Crystal record: MgHg2Se3 (C2)

This crystal was modelled from CdHg2Te3 (C2; itself made from HgTe by substitution) by replacing Te by Se, then replacing Cd by Mg.

The geometry is from PBEsol (VASP, 450 eV cutoff) under symmetry constraints. Values from the machine-learned potential MACE-MPA-0 follow a separate relaxation.

Computing times, on virtual CPUs of a shared server
Method | k-points | One run
PBEsol (VASP) | 8×8×3 | 3.5 min on 1 CPU
MACE-MPA-0 | n/a | under 1 s on 1 CPU
One run is the wall time to compute the 6-atom cell from scratch, at fixed geometry with those k-points, plus any analysis of its bands, orbitals and charges, which differs between methods.

Spin-orbit coupling is left out of the properties listed below, though the crystal holds Hg.

{"space_group": "C2 (No. 5)", "abc_angstrom": [7.17, 4.163, 9.849], "angles": [90, 96.61, 90], "sites": [["Mg", "2b", 0, 0.6788, 0.5], ["Se", "4c", 0.2186, 0.2467, 0.645], ["Se", "2a", 0, 0.5292, 0], ["Hg", "4c", 0.1845, 0.1493, 0.1678]]}

Mg has 6 Se at 2.62 to 3.09 Å; Hg has 5 Se at 2.53 to 3.26 Å.

Property | PBEsol | MACE-MPA-0
Band gap (eV) | 0.73 | n/a
Formation energy (eV/atom) | −0.494 | −0.500
Volume per atom (Å³) | 24.34 | 28.54
Bulk modulus (GPa) | n/a | 17
Harmonic-mean electron mass (m_e) | 0.407 | n/a

In PBEsol the gap is indirect; the valence edge is mainly Se p; the conduction edge is mainly Se p and Hg d.

At 0 K, MACE-MPA-0 finds no imaginary vibration in a supercell of 24 atoms.